Relaxed structures: CdHgTe2

Films of CdHgTe2 with (11-20) faces were cut to different thicknesses. Each has the bulk's composition, and bare surfaces. Indices refer to the conventional cell of the ordered crystal (R3m). On the cubic axes of the simpler crystal in which Cd and Hg aren't told apart, (11-20) is of the type {110}. The in-plane lattice was held at the bulk's, and all atoms relaxed.

The (11-20) surface of CdHgTe2 (R3m), 4.6 Å film, relaxed in PBEsol (VASP):
8
Lattice="7.9577 0 0 -2.6629 7.5153 0 0 0 15.3017" pbc="T T F"
Te 4.158 2.693 6.243
Te -1.141 6.43 6.232
Cd 3.78 0.15 7.29
Hg 6.448 3.879 7.288
Hg 7.779 0.121 8.014
Cd 2.448 3.907 8.012
Te 0.19 2.673 9.069
Te 2.827 6.451 9.059

The (11-20) surface of CdHgTe2 (R3m), 6.9 Å film, relaxed in PBEsol (VASP):
12
Lattice="7.9577 0 0 -2.6629 7.5153 0 0 0 17.6033" pbc="T T F"
Te 3.943 2.812 6.32
Te -1.323 6.575 6.297
Cd 3.78 0.147 7.026
Hg 6.373 3.914 7.016
Te 0.167 2.687 8.802
Cd 2.859 3.602 8.802
Te 2.865 6.452 8.802
Hg -2.324 7.333 8.802
Cd 3.78 0.147 10.577
Hg 6.373 3.914 10.587
Te 3.943 2.812 11.283
Te -1.323 6.575 11.306

The (11-20) surface of CdHgTe2 (R3m), 9.2 Å film, relaxed in PBEsol (VASP):
16
Lattice="7.9577 0 0 -2.6629 7.5153 0 0 0 19.905" pbc="T T F"
Te -1.298 6.531 6.231
Te 3.998 2.797 6.264
Cd 3.704 0.19 7.147
Hg 6.367 3.926 7.152
Hg -2.557 7.473 8.517
Cd 2.772 3.67 8.605
Te 2.764 6.487 8.927
Te 0.119 2.746 8.969
Te -1.213 6.504 10.936
Te 4.095 2.729 10.978
Cd 1.44 7.428 11.3
Hg -1.226 3.715 11.389
Hg 7.699 0.168 12.753
Cd 2.373 3.948 12.758
Te 2.667 6.554 13.641
Te 0.033 2.774 13.674
